Ba2CdSe2F2 (P-4m2)

The starting structure is a calculated one from the Open Quantum Materials Database.

Method
We optimised the atoms and lattice with plane-wave r2SCAN in our DFT code, keeping the symmetry. We then ran the hybrid HSE06 (VASP) on the result. For comparison we relaxed it with PBEsol (our DFT code) and the machine-learned potential PET-MAD-S 1.6.

Computing times, on virtual CPUs of a shared AMD EPYC server
Method | k-points | One run
r2SCAN (our DFT code) | 6×6×3 | 39 s on 1 CPU
PBEsol (our DFT code) | 6×6×3 | 41 s on 1 CPU
GLLB-SC (GPAW) | 6×6×3 | not given
mTASK (VASP) | 6×6×3 | not given
HSE06 (VASP) | 3×3×2 | not given
DD-r2SCANH (VASP) | 3×3×2 | not given
PET-MAD-S 1.6 | n/a | under 1 s on 1 CPU
One run is the wall time to compute the 7-atom cell from scratch, at fixed geometry with those k-points, plus any analysis of its bands, orbitals and charges, which differs between methods. One run of DD-r2SCANH (VASP) leaves out the run for its permittivity.

Structure
The crystal is tetragonal (P-4m2). Its primitive cell in POSCAR format:
Ba2CdSe2F2
1.0
4.2902 0 0
0 4.2902 0
0 0 9.5516
F Se Cd Ba
2 2 1 2
Direct
0.5 0.5 0.5
0 0 0.5
0 0.5 0.8286
0.5 0 0.1714
0 0 0
0 0.5 0.3391
0.5 0 0.6609

Ba has 4 F at 2.64 Å; Cd has 4 Se at 2.70 Å.

Stability
At 0 K, r2SCAN finds no imaginary vibration at the zone centre.

Properties
Property | Method and value
Band gap (eV) | r2SCAN gives 2.39, HSE06 gives 2.90, PBEsol gives 1.89
Formation energy (eV/atom) | r2SCAN gives −2.704, PBEsol gives −2.438, PET-MAD-S 1.6 gives −2.733
Volume per atom (Å³) | r2SCAN gives 25.12, PBEsol gives 24.21, PET-MAD-S 1.6 gives 25.10
Mean static permittivity | r2SCAN gives 11.4, PBEsol gives 12.2
Bulk modulus (GPa) | PBEsol gives 50, PET-MAD-S 1.6 gives 46
Harmonic-mean electron mass (m_e) | r2SCAN gives 0.327, PBEsol gives 0.289
Harmonic-mean hole mass (m_e) | r2SCAN gives 0.92, PBEsol gives 0.76
Long-wavelength refractive index | r2SCAN gives 2.12, PBEsol gives 2.25

In r2SCAN the gap is direct; the valence edge is mainly Se p. The hybrid DD-r2SCANH in the program VASP disagrees on the band gap, giving 3.74 eV. mTASK in the program VASP disagrees on the harmonic-mean electron mass, giving 0.423 m_e.